Computed properties of VTaCSe2 (P3m1)

The starting structure is a calculated one from the Open Quantum Materials Database.

Method
We optimised the atoms and lattice with plane-wave r2SCAN+D3(BJ) in our DFT code, keeping the symmetry. We then ran RPA@r2SCAN (VASP) on the result. For comparison we relaxed it with the hybrid HSE06+D3(BJ) (our DFT code) and rVV10 (our DFT code).

Computing times, on virtual CPUs of a shared AMD EPYC server
Method | k-points | One run
r2SCAN+D3(BJ) (our DFT code) | 14×14×5 | 54 s on 1 CPU
r2SCAN+D3(BJ) (VASP) | 14×14×5 | not given
rVV10 (our DFT code) | 14×14×5 | 39 s on 1 CPU
mBEEF (VASP) | 14×14×5 | not given
r2SCAN+rVV10 (our DFT code) | 14×14×5 | 50 s on 1 CPU
HSE06+D3(BJ) (our DFT code) | 11×11×4 | 50 s on 4 CPUs
RPA@r2SCAN (VASP) | n/a | not given
PBEsol+DMFT (w2dynamics) | 16×16×6 | not given
One run is the wall time to compute the 5-atom cell from scratch, at fixed geometry with those k-points, plus any analysis of its bands, orbitals and charges, which differs between methods. The RPA's time for a cell covers about twenty starts of its program, on the primitive cell and several k-meshes, which count as one run. DMFT's k-points and times are for primitive cells, which can have fewer atoms, and one run covers its bands and all the iterations of its loop.

The formation energy's elemental references include diamond-cubic C. The RPA's numerical error is about 5 meV per atom in a crystal with a clear gap and 15 in one without, or at times three times that, so it doesn't resolve smaller differences. HSE06+D3(BJ) (our DFT code): In tests on layered crystals, this functional made a layer's own lattice about 1% too small, and put the layers about 3% too close. HSE06+D3(BJ) tends to make a metal's bands too wide and its moments too large, so a GGA is often nearer to measurement. The density of states is a broadened average over interpolated bands, and can be 20% or more from the value at the Fermi level itself.

Properties
Property | Method and value
Formation energy (eV/atom) | r2SCAN+D3(BJ) gives −0.828, HSE06+D3(BJ) gives −0.834, rVV10 gives −0.660, RPA@r2SCAN gives −0.793
Volume per atom (Å³) | r2SCAN+D3(BJ) gives 15.97, HSE06+D3(BJ) gives 14.86, rVV10 gives 16.65
Bulk modulus (GPa) | HSE06+D3(BJ) gives 98
Density of states at E_F (states/eV per atom) | r2SCAN+D3(BJ) gives 0.23, HSE06+D3(BJ) gives 0.16, rVV10 gives 0.25
Shear modulus (GPa) | HSE06+D3(BJ) gives 79
Highest phonon at Γ (cm⁻¹) | HSE06+D3(BJ) gives 632, rVV10 gives 559

It has no band gap in r2SCAN+D3(BJ), and the states at the Fermi level are mainly V d and Ta d. It has none in HSE06+D3(BJ) either. Dynamical mean-field theory (PBEsol+DMFT in w2dynamics; U = 4.9 eV and J = 0.64 eV on V d; a static U of 3 eV on Se p) describes the paramagnet at 600 K. Such results depend on U and J, and some true Mott insulators stay metals. The paramagnet is a Fermi liquid. It has a mass enhancement of 1.1 and no large unscreened d moment.

Stability
At 0 K, rVV10 finds no imaginary vibration at the zone centre.

Structure
The crystal is trigonal (P3m1). Its primitive cell in extended XYZ format, in Å:
5
Lattice="3.2245 0 0 -1.6123 2.7925 0 0 0 8.8684" pbc="T T T"
C 1.612 0.931 1.09
V 0 1.862 2.121
Se 0 0 3.79
Se 0 1.862 6.982
Ta 0 0 8.788